Crystal record: KAuGe2 (P4/mmm)

KAuGe2 was derived from KAuC2 (P4/mmm) by replacing C by Ge.

Method
The geometry is from HSE06 (our DFT code, 420 eV cutoff) under symmetry constraints. Single-point runs followed with G0W0@HSE06 (VASP). Values from r2SCAN (our DFT code) follow a separate relaxation.

Computing times, on virtual CPUs of a shared AMD EPYC server
Method | k-points | One run
HSE06 (our DFT code) | 6×6×5 | 28 s on 4 CPUs
HSE06 (VASP) | 4×4×3 | not given
r2SCAN (our DFT code) | 6×6×5 | 28 s on 1 CPU
G0W0@HSE06 (VASP) | 3×3×2 | not given
evGW@r2SCAN (VASP) | 3×3×2 | not given
One run is the wall time to compute the 4-atom cell from scratch, at fixed geometry with those k-points, plus any analysis of its bands, orbitals and charges, which differs between methods. Semilocal runs correct the energies, forces and stresses of HSE06 (VASP) for a coarse k-mesh, and a single run's time leaves them out.

A machine-learned potential finds that this structure, once disturbed, distorts and gains at least 290 meV per atom. The G0W0@HSE06 k-mesh misses a band edge, which was reached by a step of 0.27 eV along the r2SCAN bands.

Structure
data_KAuGe2
_symmetry_space_group_name_H-M 'P4/mmm'
_symmetry_Int_Tables_number 123
_cell_length_a 5.115
_cell_length_b 5.115
_cell_length_c 6.914
_cell_angle_alpha 90
_cell_angle_beta 90
_cell_angle_gamma 90
loop_
_atom_site_label
_atom_site_fract_x
_atom_site_fract_y
_atom_site_fract_z
Ge1 0.5 0.5 0.1548
K1 0 0 0
Au1 0.5 0.5 0.5

Properties
Band gap (eV): HSE06 gives 0.78, G0W0@HSE06 gives 1.47, r2SCAN gives 0.37
Formation energy (eV/atom): HSE06 gives 0.313, r2SCAN gives 0.312
Volume per atom (Å³): HSE06 gives 45.22, r2SCAN gives 43.74
Harmonic-mean electron mass (m_e): r2SCAN gives 0.395

In HSE06 the gap is indirect. evGW@r2SCAN tends to overestimate gaps. The self-consistent evGW@r2SCAN in the program VASP gives a band gap of 1.58 eV. LDA in the program ABINIT disagrees on the formation energy, giving 0.458 eV/atom. Local-orbital PBEsol in the program CP2K disagrees on the formation energy, giving 0.437 eV/atom.

Stability
At 0 K, PBEsol in the program VASP finds it unstable, with imaginary vibration at the zone centre (down to 70i cm⁻¹). In HSE06 it is unstable against its elements.